Relaxed structures from a DFT study of interstitial Mo in TiO2 (I41/amd)

They can include metastable forms and reference structures, such as a clean host or a free molecule. Learned potentials proposed many of the starting structures, and made any amorphous part.

A periodic cell (MoO48Ti24, charge +5, net moment 1 μB), relaxed in HSE06:
73
Lattice="0 0 9.58 -7.5551 7.5551 0 -9.4438 -1.8888 4.79" pbc="T T T"
Ti -3.693 2.855 1.187
Ti -7.367 6.757 1.174
O -9.45 6.414 1.469
O -5.591 2.78 1.594
O -7.553 2.742 3.11
O -11.323 6.664 3.107
O -7.588 6.654 3.099
O -3.76 2.84 3.169
Ti -5.708 -0.931 3.596
Ti -9.386 2.702 3.603
Ti -5.617 2.789 3.595
Ti -9.494 6.708 3.605
O -9.442 0.9 3.959
O -5.657 0.928 3.998
O -1.877 0.955 3.961
O -13.141 4.712 3.991
O -9.431 4.707 3.958
O -5.722 4.7 3.99
O -13.16 2.833 5.543
O -9.415 2.81 5.498
O -9.478 6.603 5.5
O -5.624 -0.96 5.552
O -9.48 -0.926 5.561
O -5.712 2.819 5.553
Ti -9.436 4.705 5.765
Ti -13.198 4.735 5.885
Ti -5.676 4.676 5.883
Ti -9.406 0.938 5.998
Ti -5.661 0.929 5.982
Ti -1.917 0.917 5.995
O -15.055 4.753 6.346
O -7.548 0.903 6.385
O -11.301 0.964 6.398
O -3.776 0.973 6.385
O -11.241 4.713 6.485
O -7.64 4.702 6.493
O -1.9 0.839 7.941
O -5.661 0.919 7.943
O -9.424 1.001 7.942
O -13.319 4.686 7.946
O -5.561 4.73 7.946
Ti -7.537 0.919 8.343
Ti -3.783 0.938 8.343
Ti -11.309 0.966 8.337
Ti -11.611 4.727 8.307
Ti -7.269 4.683 8.318
Ti -15.217 4.73 8.406
O -9.443 4.702 8.476
O -7.576 -0.961 8.785
O -11.402 2.845 8.82
O -7.433 2.833 8.819
O -3.743 2.817 8.784
O -11.438 6.575 8.82
O -7.481 6.567 8.825
Mo -9.435 4.709 10.226
O -15.178 4.691 10.334
O -11.291 0.897 10.351
O -7.602 0.899 10.35
O -3.727 0.964 10.352
O -11.36 4.712 10.459
O -7.516 4.703 10.462
Ti -11.511 2.656 10.749
Ti -7.632 -0.997 10.762
Ti -3.985 -0.788 10.768
Ti -7.344 2.648 10.77
O -9.428 3.004 11.049
O -13.267 2.777 11.137
O -9.468 -0.978 11.188
O -5.736 -0.911 11.172
O -7.562 -0.998 12.749
O -11.29 2.756 12.676
Ti -9.459 -1 13.125
Ti -13.106 2.791 13.199

A periodic cell (MoO48Ti24, charge +4, net moment 2 μB), relaxed in HSE06:
73
Lattice="0 0 9.58 -7.5551 7.5551 0 -9.4438 -1.8888 4.79" pbc="T T T"
Ti -3.754 2.915 1.182
Ti -7.437 6.806 1.19
O -9.452 6.733 1.532
O -5.647 2.886 1.595
O -7.557 2.754 3.142
O -11.331 6.687 3.139
O -7.57 6.652 3.136
O -3.777 2.846 3.155
Ti -5.672 -0.933 3.598
Ti -9.423 2.645 3.613
Ti -5.663 2.822 3.598
O -9.445 4.723 3.615
Ti -9.464 6.798 3.617
O -9.477 0.889 4.011
O -5.66 0.945 4
O -1.859 1.001 4.012
O -13.17 4.737 4.006
O -5.704 4.709 4.005
O -9.445 2.903 5.501
O -9.451 6.544 5.504
O -9.378 -0.883 5.588
O -5.706 -0.94 5.561
O -5.646 2.832 5.563
O -13.198 2.859 5.55
Ti -5.668 0.945 5.969
Ti -1.908 0.899 6.037
Ti -9.426 0.99 6.039
Ti -5.661 4.69 5.955
Ti -13.229 4.756 5.956
Ti -9.444 4.72 6.134
O -3.78 0.91 6.395
O -11.323 0.978 6.401
O -7.557 0.993 6.396
O -15.092 4.689 6.383
O -7.547 4.707 6.437
O -11.344 4.752 6.435
O -5.667 0.94 7.945
O -1.893 0.877 7.957
O -9.443 1.001 7.958
O -13.243 4.72 7.977
O -9.446 4.715 7.963
O -5.646 4.721 7.977
Ti -7.536 0.901 8.344
Ti -11.356 0.999 8.337
Ti -3.797 0.99 8.343
Ti -7.462 4.689 8.332
Ti -11.427 4.759 8.329
Ti -15.15 4.698 8.389
O -7.576 -0.956 8.771
O -7.493 2.844 8.835
O -3.748 2.845 8.772
O -11.382 2.856 8.841
O -11.391 6.6 8.836
O -7.507 6.589 8.844
O -7.501 0.877 10.347
O -3.845 1.017 10.347
O -15.153 4.7 10.339
O -11.403 0.886 10.379
O -11.141 4.729 10.47
O -7.753 4.717 10.47
Ti -7.581 -1.023 10.758
Ti -3.918 -0.737 10.755
Ti -11.456 2.641 10.764
Ti -7.42 2.632 10.753
O -9.441 2.718 11.113
O -9.457 -0.964 11.191
O -5.692 -0.99 11.173
O -13.244 2.876 11.173
Mo -9.447 4.725 11.318
O -7.557 -0.963 12.736
O -11.321 2.792 12.713
Ti -9.422 -0.999 13.123
Ti -13.183 2.857 13.18

A periodic cell (MoO48Ti24, charge +3, net moment 1 μB), relaxed in HSE06:
73
Lattice="0 0 9.58 -7.5551 7.5551 0 -9.4438 -1.8888 4.79" pbc="T T T"
Ti -3.753 2.911 1.179
Ti -7.462 6.804 1.171
O -9.452 6.766 1.533
O -5.649 2.894 1.585
O -7.544 2.796 3.142
O -3.775 2.838 3.146
O -11.345 6.642 3.139
O -7.558 6.609 3.134
Ti -5.675 -0.938 3.589
Ti -9.426 2.76 3.593
Ti -5.659 2.826 3.588
Ti -9.461 6.683 3.596
O -9.442 4.721 3.791
O -9.475 0.913 4.019
O -5.66 0.945 3.994
O -1.857 0.976 4.019
O -13.199 4.735 4.006
O -5.676 4.711 4.006
O -13.187 2.856 5.549
O -9.452 2.887 5.549
O -9.371 -0.885 5.582
O -5.7 -0.94 5.558
O -5.65 2.833 5.559
O -9.448 6.56 5.551
Ti -5.667 0.944 5.968
Ti -1.9 0.875 6.001
Ti -9.432 1.012 6.002
Ti -5.651 4.692 5.956
Ti -13.238 4.754 5.959
Ti -9.445 4.72 6.109
O -11.323 0.945 6.396
O -3.782 0.916 6.394
O -7.555 0.989 6.395
O -15.096 4.689 6.376
O -11.345 4.748 6.433
O -7.544 4.709 6.434
O -5.668 0.941 7.941
O -1.892 0.879 7.959
O -9.443 0.999 7.96
O -13.24 4.724 7.972
O -9.446 4.716 7.956
O -5.65 4.717 7.973
Ti -11.341 0.937 8.339
Ti -7.545 0.91 8.335
Ti -3.787 0.983 8.334
Ti -11.41 4.739 8.323
Ti -7.479 4.708 8.324
Ti -15.152 4.701 8.379
O -7.582 -0.954 8.767
O -3.743 2.845 8.767
O -11.382 2.855 8.836
O -7.498 2.852 8.835
O -11.387 6.593 8.834
O -7.508 6.59 8.839
O -7.488 0.883 10.344
O -3.859 1.011 10.342
O -15.162 4.702 10.337
O -11.412 0.888 10.372
O -11.108 4.728 10.484
O -7.785 4.719 10.488
Ti -3.901 -0.746 10.749
Ti -11.432 2.64 10.745
Ti -7.582 -1.018 10.755
Ti -7.437 2.64 10.751
O -9.442 2.688 11.113
O -5.69 -0.998 11.164
O -9.457 -0.934 11.186
O -13.24 2.876 11.167
Mo -9.447 4.727 11.397
O -7.56 -0.956 12.727
O -11.332 2.835 12.711
Ti -9.435 -0.937 13.127
Ti -13.182 2.855 13.169

A periodic cell (MoO48Ti24, charge +2), relaxed in HSE06:
73
Lattice="0 0 9.58 -7.5551 7.5551 0 -9.4438 -1.8888 4.79" pbc="T T T"
Ti -3.766 2.873 1.177
Ti -7.539 6.714 1.185
O -5.656 2.881 1.595
O -9.464 6.879 1.563
O -3.774 2.832 3.147
O -7.539 2.801 3.161
O -11.356 6.64 3.173
O -7.553 6.62 3.168
Ti -5.669 -0.941 3.59
Ti -9.42 2.756 3.598
Ti -5.659 2.823 3.591
Ti -9.468 6.679 3.604
O -9.441 4.721 3.762
O -9.474 0.917 4.01
O -5.669 0.946 4
O -1.859 0.98 4.027
O -13.216 4.729 4.009
O -5.666 4.716 4.005
O -9.453 2.883 5.541
O -9.357 -0.906 5.558
O -5.7 -0.943 5.564
O -13.198 2.844 5.553
O -5.643 2.837 5.561
O -9.449 6.561 5.558
Ti -5.664 0.943 5.972
Ti -1.892 0.903 6
Ti -9.434 0.96 5.989
Ti -13.275 4.742 5.962
Ti -5.629 4.705 5.951
Ti -9.451 4.715 6.103
O -11.326 0.925 6.391
O -3.782 0.917 6.393
O -7.555 0.99 6.395
O -15.112 4.696 6.387
O -11.351 4.741 6.418
O -7.54 4.709 6.418
O -5.667 0.939 7.941
O -9.445 4.704 7.948
O -1.891 0.898 7.959
O -9.444 0.981 7.956
O -13.238 4.727 7.97
O -5.648 4.717 7.969
Ti -11.341 0.94 8.346
Ti -7.547 0.92 8.342
Ti -3.785 0.969 8.346
Ti -11.415 4.739 8.306
Ti -7.469 4.707 8.304
Ti -15.163 4.714 8.379
O -7.571 -0.946 8.773
O -3.742 2.841 8.766
O -11.362 2.855 8.819
O -7.519 2.85 8.82
O -11.351 6.59 8.817
O -7.554 6.579 8.818
O -7.486 0.903 10.341
O -3.885 0.993 10.327
O -15.15 4.713 10.344
O -11.411 0.912 10.365
O -11.164 4.729 10.458
O -7.706 4.713 10.463
Ti -11.389 2.695 10.748
Ti -7.565 -0.991 10.762
Ti -7.469 2.69 10.755
Ti -11.406 6.744 10.759
O -9.439 2.676 11.132
O -5.683 -0.987 11.179
O -9.453 -0.927 11.182
O -13.227 2.874 11.173
Mo -9.438 4.777 11.37
O -7.565 -0.958 12.732
O -11.331 2.837 12.73
Ti -9.431 -0.956 13.145
Ti -13.17 2.844 13.175

A periodic cell (MoO48Ti24, charge +4), relaxed in HSE06:
73
Lattice="0 0 9.58 -7.5551 7.5551 0 -9.4438 -1.8888 4.79" pbc="T T T"
Ti -3.814 2.848 1.21
Ti -7.461 6.668 1.316
O -5.717 2.971 1.602
O -9.483 6.771 1.594
O -7.569 2.788 3.188
O -3.805 2.796 3.153
O -11.371 6.577 3.219
O -7.576 6.584 3.218
Ti -9.434 2.756 3.586
Ti -5.695 2.824 3.588
Ti -5.696 -0.942 3.673
Ti -9.477 6.552 3.656
O -9.562 0.897 4.024
O -5.68 0.936 4.03
O -1.911 0.941 4.016
O -13.26 4.708 4.026
O -9.434 4.687 4.004
O -5.652 4.709 4.028
O -13.188 2.811 5.542
O -9.451 6.58 5.538
O -9.354 -0.957 5.619
O -5.673 -0.953 5.598
O -9.44 2.803 5.574
O -5.59 2.819 5.577
Ti -1.911 0.955 5.85
Ti -13.246 4.692 5.941
Ti -9.409 4.651 5.912
Ti -5.561 4.7 5.948
Ti -9.463 0.928 6.033
Ti -5.688 0.958 5.994
O -11.345 0.912 6.416
O -7.54 0.969 6.422
O -15.1 4.62 6.43
O -11.339 4.687 6.395
O -7.529 4.663 6.396
O -3.678 0.959 6.512
O -5.573 4.604 7.941
O -5.68 0.925 7.982
O -9.458 0.962 7.98
O -13.278 4.704 7.98
O -9.427 4.734 7.964
Ti -11.384 0.967 8.349
Ti -11.496 4.638 8.27
Ti -7.367 4.598 8.271
O -1.897 0.296 8.418
Ti -7.598 0.914 8.393
Ti -3.905 0.982 8.414
Ti -15.147 4.703 8.451
O -7.594 -0.946 8.833
O -11.409 2.837 8.787
O -7.487 2.819 8.827
O -3.651 2.792 8.784
O -7.438 6.539 8.786
O -11.457 6.561 8.82
Mo -9.444 6.171 9.289
O -10.913 4.831 10.244
O -7.98 4.835 10.252
O -7.58 0.943 10.386
O -3.941 0.945 10.407
O -11.35 0.969 10.355
O -15.203 4.724 10.384
Ti -11.274 2.827 10.746
Ti -7.626 -0.956 10.785
Ti -7.588 2.798 10.776
Ti -11.502 6.694 10.888
O -13.156 2.984 11.149
O -5.754 -1.03 11.226
O -9.438 2.737 11.209
O -9.571 -0.905 11.31
O -11.307 2.866 12.729
O -7.582 -0.937 12.791
Ti -9.355 -0.934 13.225
Ti -13.124 2.829 13.169

A periodic cell (MoO48Ti24, charge +6), relaxed in DD-RSH-CAM:
73
Lattice="0 0 9.58 -7.5551 7.5551 0 -9.4438 -1.8888 4.79" pbc="T T T"
Ti -3.683 2.872 1.183
Ti -7.319 6.794 1.164
O -9.441 6.381 1.44
O -5.583 2.795 1.597
O -7.574 2.728 3.076
O -11.303 6.681 3.075
O -7.588 6.663 3.064
O -3.76 2.85 3.156
Ti -5.715 -0.929 3.596
Ti -9.396 2.68 3.613
Ti -5.614 2.786 3.593
Ti -9.486 6.728 3.614
O -9.434 4.707 3.937
O -9.449 0.89 3.969
O -5.659 0.928 4.001
O -1.871 0.966 3.971
O -13.128 4.716 3.997
O -5.74 4.696 3.996
O -5.624 -0.959 5.537
O -13.141 2.839 5.523
O -9.417 2.807 5.477
O -5.709 2.818 5.535
O -9.472 6.606 5.48
O -9.462 -0.917 5.558
Ti -9.437 4.705 5.735
Ti -13.18 4.742 5.883
Ti -5.695 4.67 5.882
Ti -9.4 0.943 6.006
Ti -5.661 0.929 5.978
Ti -1.921 0.913 6.005
O -15.033 4.735 6.345
O -7.547 0.912 6.398
O -11.299 0.96 6.409
O -3.778 0.959 6.399
O -11.213 4.719 6.504
O -7.666 4.697 6.506
O -1.9 0.833 7.935
O -5.661 0.923 7.933
O -9.423 1.012 7.934
O -13.304 4.691 7.935
O -5.574 4.722 7.934
Ti -7.534 0.902 8.338
Ti -11.311 0.959 8.33
Ti -3.789 0.958 8.337
Ti -11.596 4.73 8.308
Ti -7.281 4.681 8.31
Ti -15.204 4.723 8.402
O -9.441 4.705 8.585
O -7.583 -0.966 8.788
O -7.431 2.844 8.847
O -3.736 2.823 8.785
O -11.411 2.856 8.846
O -7.468 6.557 8.848
O -11.444 6.566 8.851
O -11.309 0.886 10.347
O -7.584 0.88 10.341
O -3.744 0.981 10.342
O -15.193 4.685 10.314
Mo -9.438 4.709 10.322
O -11.284 4.709 10.493
O -7.591 4.703 10.49
Ti -11.559 2.618 10.743
Ti -7.641 -1.014 10.761
Ti -4.02 -0.743 10.763
Ti -7.307 2.604 10.763
O -9.436 3.034 11.02
O -13.289 2.794 11.134
O -9.47 -0.979 11.2
O -5.744 -0.932 11.177
O -11.289 2.747 12.643
O -7.563 -1 12.738
Ti -9.457 -0.992 13.12
Ti -13.118 2.799 13.191

A periodic cell (MoO48Ti24, charge +5, net moment 1 μB), relaxed in DD-RSH-CAM:
73
Lattice="0 0 9.58 -7.5551 7.5551 0 -9.4438 -1.8888 4.79" pbc="T T T"
Ti -3.696 2.85 1.184
Ti -7.362 6.756 1.17
O -9.446 6.399 1.476
O -5.595 2.792 1.603
O -7.558 2.739 3.101
O -11.32 6.667 3.1
O -7.585 6.657 3.089
O -3.762 2.837 3.156
Ti -5.708 -0.93 3.598
Ti -9.392 2.699 3.604
Ti -5.618 2.787 3.595
Ti -9.49 6.71 3.605
O -9.444 0.901 3.972
O -5.659 0.928 4.008
O -1.877 0.955 3.973
O -13.144 4.712 4.003
O -9.433 4.707 3.966
O -5.725 4.7 4.001
O -5.635 -0.961 5.542
O -13.153 2.831 5.53
O -9.42 2.809 5.487
O -5.698 2.82 5.541
O -9.469 6.604 5.489
O -9.464 -0.928 5.554
Ti -9.437 4.705 5.769
Ti -13.203 4.734 5.887
Ti -5.672 4.678 5.885
Ti -9.407 0.937 5.997
Ti -5.662 0.929 5.982
Ti -1.916 0.92 5.996
O -7.549 0.917 6.397
O -11.305 0.953 6.406
O -3.776 0.953 6.397
O -15.056 4.74 6.353
O -11.235 4.716 6.498
O -7.644 4.7 6.501
O -1.897 0.847 7.932
O -5.662 0.923 7.932
O -9.427 0.999 7.932
O -13.317 4.693 7.935
O -5.562 4.721 7.934
Ti -7.537 0.919 8.343
Ti -3.785 0.938 8.342
Ti -11.314 0.959 8.336
Ti -11.612 4.727 8.314
Ti -7.266 4.684 8.318
Ti -15.213 4.733 8.406
O -9.442 4.704 8.493
O -7.581 -0.96 8.794
O -11.405 2.843 8.827
O -7.439 2.835 8.828
O -3.739 2.816 8.792
O -11.436 6.576 8.831
O -7.474 6.57 8.829
Mo -9.437 4.709 10.228
O -11.307 0.898 10.342
O -7.583 0.899 10.342
O -3.745 0.96 10.342
O -15.179 4.693 10.321
O -11.351 4.71 10.442
O -7.525 4.704 10.442
Ti -11.516 2.656 10.748
Ti -7.629 -0.993 10.762
Ti -3.987 -0.789 10.77
Ti -7.34 2.648 10.771
O -13.266 2.789 11.141
O -9.431 3.015 11.055
O -9.464 -0.973 11.197
O -5.731 -0.928 11.183
O -7.562 -0.988 12.737
O -11.293 2.752 12.668
Ti -9.454 -0.992 13.125
Ti -13.109 2.789 13.196

A periodic cell (MoO48Ti24, charge +4, net moment 2 μB), relaxed in DD-RSH-CAM:
73
Lattice="0 0 9.58 -7.5551 7.5551 0 -9.4438 -1.8888 4.79" pbc="T T T"
Ti -3.756 2.91 1.182
Ti -7.433 6.81 1.192
O -5.645 2.868 1.604
O -9.448 6.733 1.553
O -7.559 2.753 3.131
O -3.778 2.852 3.146
O -11.334 6.688 3.128
O -7.567 6.662 3.129
Ti -5.674 -0.932 3.598
Ti -9.424 2.64 3.613
Ti -5.665 2.821 3.597
O -9.444 4.723 3.584
Ti -9.466 6.803 3.614
O -9.467 0.89 4.021
O -5.663 0.945 4.013
O -1.87 1.001 4.02
O -13.171 4.735 4.015
O -5.71 4.711 4.015
O -5.658 2.831 5.549
O -13.208 2.856 5.54
O -9.442 2.91 5.492
O -9.454 6.537 5.492
O -9.395 -0.881 5.582
O -5.691 -0.94 5.55
Ti -5.668 0.946 5.969
Ti -1.909 0.9 6.035
Ti -9.426 0.99 6.036
Ti -5.662 4.689 5.956
Ti -13.228 4.755 5.957
Ti -9.444 4.721 6.134
O -3.779 0.917 6.406
O -11.324 0.99 6.412
O -7.557 0.984 6.408
O -15.091 4.709 6.393
O -11.343 4.745 6.449
O -7.547 4.711 6.45
O -5.668 0.942 7.935
O -1.893 0.883 7.944
O -9.443 0.999 7.945
O -13.244 4.716 7.965
O -9.446 4.717 7.958
O -5.645 4.726 7.966
Ti -7.534 0.902 8.346
Ti -11.357 1.001 8.337
Ti -3.8 0.992 8.344
Ti -7.456 4.693 8.337
Ti -11.432 4.757 8.337
Ti -15.145 4.704 8.39
O -7.573 -0.955 8.787
O -7.493 2.846 8.843
O -3.754 2.847 8.785
O -11.391 6.601 8.843
O -11.382 2.854 8.853
O -7.506 6.593 8.853
O -7.514 0.877 10.338
O -3.828 1.013 10.338
O -15.138 4.7 10.331
O -11.386 0.884 10.37
O -11.147 4.725 10.46
O -7.746 4.718 10.46
Ti -7.577 -1.021 10.762
Ti -3.917 -0.736 10.755
Ti -11.458 2.637 10.77
Ti -7.417 2.627 10.755
O -9.44 2.715 11.135
O -9.455 -0.98 11.203
O -5.69 -0.973 11.183
O -13.245 2.853 11.18
Mo -9.448 4.724 11.286
O -7.559 -0.966 12.728
O -11.324 2.783 12.707
Ti -9.422 -0.999 13.127
Ti -13.187 2.854 13.179

A periodic cell (MoO48Ti24, charge +3, net moment 1 μB), relaxed in DD-RSH-CAM:
73
Lattice="0 0 9.58 -7.5551 7.5551 0 -9.4438 -1.8888 4.79" pbc="T T T"
Ti -3.756 2.907 1.18
Ti -7.459 6.809 1.175
O -9.449 6.764 1.545
O -5.652 2.874 1.595
O -7.547 2.796 3.133
O -3.776 2.84 3.138
O -11.342 6.644 3.131
O -7.555 6.615 3.126
Ti -5.675 -0.938 3.589
Ti -9.429 2.76 3.591
Ti -5.659 2.826 3.589
Ti -9.458 6.683 3.592
O -9.443 4.721 3.79
O -9.468 0.918 4.024
O -5.662 0.945 4.003
O -1.865 0.972 4.024
O -13.201 4.734 4.013
O -5.678 4.712 4.014
O -5.691 -0.941 5.547
O -5.656 2.833 5.548
O -13.199 2.855 5.541
O -9.447 2.888 5.537
O -9.45 6.559 5.538
O -9.38 -0.884 5.568
Ti -5.667 0.945 5.967
Ti -1.901 0.879 5.999
Ti -9.433 1.009 6
Ti -5.655 4.693 5.956
Ti -13.235 4.753 5.959
Ti -9.445 4.721 6.103
O -3.781 0.921 6.404
O -11.324 0.955 6.405
O -7.556 0.98 6.404
O -15.094 4.71 6.385
O -11.343 4.743 6.442
O -7.547 4.712 6.444
O -5.668 0.942 7.931
O -1.892 0.89 7.947
O -9.444 0.991 7.948
O -9.446 4.718 7.945
O -13.235 4.723 7.96
O -5.656 4.719 7.962
Ti -11.342 0.935 8.339
Ti -7.545 0.91 8.335
Ti -3.787 0.983 8.334
Ti -11.404 4.737 8.325
Ti -7.484 4.71 8.326
Ti -15.143 4.704 8.381
O -7.578 -0.954 8.778
O -3.75 2.845 8.778
O -11.384 2.855 8.848
O -7.497 2.855 8.847
O -11.389 6.59 8.846
O -7.505 6.59 8.851
O -7.498 0.884 10.332
O -3.847 1.01 10.332
O -15.145 4.704 10.329
O -11.402 0.887 10.359
O -11.104 4.727 10.482
O -7.79 4.721 10.485
Ti -7.58 -1.014 10.756
Ti -3.898 -0.744 10.753
Ti -11.434 2.636 10.75
Ti -7.441 2.638 10.754
O -9.445 2.689 11.127
O -5.688 -0.978 11.174
O -9.456 -0.947 11.195
O -13.242 2.852 11.177
Mo -9.447 4.727 11.399
O -7.559 -0.956 12.718
O -11.335 2.828 12.704
Ti -9.435 -0.935 13.127
Ti -13.19 2.852 13.171

A periodic cell (MoO48Ti24, charge +2), relaxed in DD-RSH-CAM:
73
Lattice="0 0 9.58 -7.5551 7.5551 0 -9.4438 -1.8888 4.79" pbc="T T T"
Ti -3.769 2.872 1.179
Ti -7.534 6.72 1.187
O -5.66 2.866 1.604
O -9.46 6.869 1.573
O -3.776 2.834 3.139
O -7.542 2.797 3.153
O -11.353 6.64 3.162
O -7.55 6.624 3.158
Ti -5.668 -0.94 3.588
Ti -9.424 2.757 3.597
Ti -5.66 2.823 3.591
Ti -9.464 6.678 3.6
O -9.442 4.72 3.765
O -9.467 0.92 4.02
O -5.667 0.946 4.009
O -1.868 0.976 4.033
O -13.213 4.727 4.016
O -5.67 4.717 4.013
O -9.37 -0.906 5.548
O -13.209 2.843 5.544
O -9.448 2.885 5.532
O -9.451 6.561 5.545
O -5.692 -0.943 5.551
O -5.649 2.837 5.55
Ti -5.664 0.943 5.971
Ti -1.893 0.906 5.997
Ti -9.435 0.961 5.989
Ti -13.269 4.742 5.96
Ti -5.633 4.705 5.952
Ti -9.45 4.718 6.096
O -11.327 0.935 6.402
O -3.782 0.922 6.403
O -7.557 0.979 6.405
O -15.109 4.71 6.395
O -11.347 4.736 6.429
O -7.543 4.713 6.428
O -5.667 0.941 7.932
O -1.891 0.906 7.947
O -9.445 0.974 7.946
O -9.445 4.71 7.936
O -13.233 4.727 7.958
O -5.653 4.718 7.958
Ti -11.342 0.938 8.348
Ti -7.547 0.921 8.343
Ti -3.785 0.969 8.347
Ti -11.409 4.737 8.311
Ti -7.474 4.709 8.309
Ti -15.155 4.717 8.379
O -7.57 -0.946 8.784
O -3.749 2.84 8.779
O -11.363 2.855 8.831
O -7.519 2.853 8.829
O -11.356 6.589 8.827
O -7.547 6.582 8.829
O -7.496 0.906 10.332
O -3.868 0.991 10.32
O -15.136 4.714 10.334
O -11.399 0.913 10.354
O -11.164 4.729 10.451
O -7.708 4.717 10.455
Ti -7.564 -0.987 10.762
Ti -11.388 2.696 10.753
Ti -7.476 2.693 10.758
Ti -11.402 6.745 10.761
O -9.441 2.671 11.147
O -5.68 -0.972 11.186
O -9.453 -0.938 11.192
O -13.229 2.855 11.182
Mo -9.439 4.77 11.374
O -7.563 -0.957 12.722
O -11.335 2.827 12.724
Ti -9.431 -0.953 13.144
Ti -13.178 2.841 13.174

A periodic cell (MoO48Ti24, charge +4), relaxed in DD-RSH-CAM:
73
Lattice="0 0 9.58 -7.5551 7.5551 0 -9.4438 -1.8888 4.79" pbc="T T T"
Ti -3.816 2.849 1.211
Ti -7.453 6.668 1.311
O -5.718 2.94 1.616
O -9.478 6.746 1.597
O -3.805 2.808 3.146
O -7.571 2.794 3.176
O -11.371 6.586 3.206
O -7.571 6.587 3.209
Ti -9.435 2.761 3.588
Ti -5.696 2.821 3.589
Ti -9.476 6.548 3.641
Ti -5.693 -0.946 3.672
O -9.534 0.902 4.033
O -5.681 0.935 4.043
O -1.914 0.94 4.016
O -13.237 4.707 4.035
O -9.441 4.688 4.014
O -5.662 4.708 4.037
O -13.205 2.811 5.535
O -9.452 6.581 5.52
O -9.367 -0.957 5.61
O -5.667 -0.952 5.586
O -9.441 2.807 5.563
O -5.604 2.817 5.569
Ti -1.907 0.951 5.843
Ti -13.239 4.692 5.944
Ti -9.414 4.654 5.922
Ti -9.466 0.934 6.026
Ti -5.696 0.959 5.994
Ti -5.569 4.694 5.951
O -11.346 0.919 6.422
O -7.542 0.959 6.432
O -15.097 4.637 6.44
O -11.341 4.681 6.409
O -7.535 4.664 6.408
O -3.663 0.966 6.525
O -5.581 4.632 7.935
O -5.68 0.923 7.971
O -9.456 0.961 7.963
O -13.275 4.701 7.974
O -9.431 4.753 7.961
Ti -11.382 0.967 8.345
Ti -11.498 4.632 8.287
Ti -7.371 4.597 8.282
O -1.893 0.312 8.43
Ti -7.598 0.91 8.391
Ti -3.908 0.981 8.415
Ti -15.143 4.7 8.452
O -7.596 -0.946 8.848
O -11.403 2.835 8.799
O -7.487 2.818 8.836
O -3.679 2.795 8.799
O -11.449 6.574 8.819
O -7.442 6.554 8.79
Mo -9.444 6.191 9.277
O -10.951 4.836 10.231
O -7.956 4.844 10.232
O -11.331 0.968 10.336
O -7.596 0.939 10.379
O -3.921 0.943 10.397
O -15.183 4.722 10.374
Ti -7.619 -0.961 10.791
Ti -11.276 2.808 10.751
Ti -7.592 2.779 10.779
Ti -11.501 6.694 10.884
O -5.75 -1.01 11.233
O -9.44 2.761 11.216
O -13.161 2.946 11.161
O -9.573 -0.918 11.319
O -11.31 2.843 12.722
O -7.578 -0.95 12.781
Ti -9.348 -0.932 13.227
Ti -13.131 2.826 13.168

A periodic cell (MoO48Ti24, charge +2, net moment 2 μB), relaxed in DD-RSH-CAM:
73
Lattice="0 0 9.58 -7.5551 7.5551 0 -9.4438 -1.8888 4.79" pbc="T T T"
Ti -3.793 2.856 1.201
Ti -7.474 6.71 1.318
O -5.69 2.896 1.62
O -9.482 6.753 1.711
O -7.562 2.828 3.166
O -3.794 2.799 3.153
O -11.394 6.64 3.222
O -7.551 6.624 3.212
Ti -5.757 -0.936 3.647
Ti -9.437 2.815 3.573
Ti -5.674 2.826 3.592
Ti -9.482 6.643 3.666
O -9.457 0.939 4.021
O -5.723 0.947 4.027
O -1.901 0.954 4.041
O -13.233 4.719 4.025
O -9.451 4.729 4
O -5.637 4.724 4.015
O -13.22 2.827 5.549
O -9.46 2.831 5.542
O -9.416 -0.938 5.566
O -5.725 -0.941 5.568
O -5.638 2.837 5.556
O -9.465 6.611 5.583
Ti -13.24 4.72 5.944
Ti -9.434 4.697 5.917
Ti -5.603 4.72 5.936
Ti -9.454 0.967 6.001
Ti -5.687 0.958 5.99
Ti -1.924 0.97 6.01
O -11.345 0.936 6.411
O -7.567 0.986 6.429
O -3.799 0.956 6.416
O -15.102 4.702 6.418
O -11.365 4.715 6.37
O -7.522 4.699 6.36
O -9.433 4.586 7.873
O -5.618 4.719 7.93
O -5.672 0.888 7.962
O -9.46 0.959 7.961
O -1.913 0.955 7.963
O -13.257 4.748 7.955
Ti -7.43 4.617 8.247
Ti -11.442 4.63 8.265
Ti -11.351 0.929 8.372
Ti -7.568 0.928 8.382
Ti -3.813 0.965 8.372
Ti -15.119 4.729 8.429
O -7.585 -0.932 8.823
O -11.389 2.834 8.807
O -7.486 2.833 8.809
O -3.778 2.826 8.802
O -11.206 6.576 8.804
O -7.704 6.561 8.785
Mo -9.458 5.67 9.582
O -15.127 4.731 10.348
O -11.348 0.956 10.351
O -7.584 0.958 10.361
O -3.875 0.952 10.354
O -11.211 4.778 10.377
O -7.709 4.763 10.359
Ti -7.627 -0.931 10.777
Ti -11.327 2.816 10.78
Ti -7.549 2.819 10.79
Ti -11.487 6.721 10.915
O -9.475 -0.92 11.212
O -5.743 -0.935 11.233
O -9.448 2.829 11.2
O -13.192 2.886 11.185
O -11.329 2.814 12.74
O -7.612 -0.991 12.768
Ti -9.478 -0.922 13.173
Ti -13.177 2.825 13.175
